Relaxed structures: Mg3ZnF8

The amount of Na in Mg3ZnF8 was varied, by putting it in place of one Mg atom (site 2 of 2) in cells of 48 and 24 atoms. In each cell the atoms and the lattice relaxed.

Na substituting for Mg (site 2 of 2) in Mg3ZnF8 (C2/m), 8.33% Na, spin-polarized, relaxed in PBEsol (VASP):
{"group": "C2/m", "cell": {"a": 9.35, "b": 12.34, "c": 9.361, "beta": 90.01}, "sites": [["F", "4i", 0.1464, 0.5, 0.3504], ["F", "4i", 0.1514, 0, 0.3434], ["F", "4i", 0.1522, 0.5, 0.848], ["F", "4i", 0.1655, 0, 0.8357], ["F", "8j", 0.0967, 0.3761, 0.0989], ["F", "8j", 0.0997, 0.373, 0.5982], ["F", "8j", 0.1013, 0.1269, 0.5953], ["F", "8j", 0.1058, 0.1392, 0.102], ["F", "8j", 0.1503, 0.2496, 0.8409], ["F", "8j", 0.1519, 0.2511, 0.3514], ["Mg", "2b", 0, 0.5, 0], ["Mg", "4h", 0, 0.2497, 0.5], ["Mg", "8j", 0.2492, 0.3739, 0.2525], ["Mg", "8j", 0.2497, 0.3737, 0.7489], ["Na", "2a", 0, 0, 0], ["Zn", "2c", 0, 0, 0.5], ["Zn", "2d", 0, 0.5, 0.5], ["Zn", "4g", 0, 0.2504, 0]]}

Na substituting for Mg (site 2 of 2) in Mg3ZnF8 (C2/m), 16.7% Na, spin-polarized, relaxed in PBEsol (VASP):
{"group": "C2/m", "cell": {"a": 13.266, "b": 6.201, "c": 9.385, "beta": 134.85}, "sites": [["F", "4i", 0.1455, 0, 0.3043], ["F", "4i", 0.1518, 0.5, 0.8028], ["F", "4i", 0.1623, 0.5, 0.3059], ["F", "4i", 0.1629, 0, 0.8249], ["F", "8j", 0.097, 0.2469, 0.9989], ["F", "8j", 0.102, 0.279, 0.4985], ["Mg", "2a", 0, 0, 0], ["Mg", "4e", 0.25, 0.25, 0], ["Mg", "4f", 0.25, 0.25, 0.5], ["Na", "2c", 0, 0, 0.5], ["Zn", "2b", 0, 0.5, 0], ["Zn", "2d", 0, 0.5, 0.5]]}
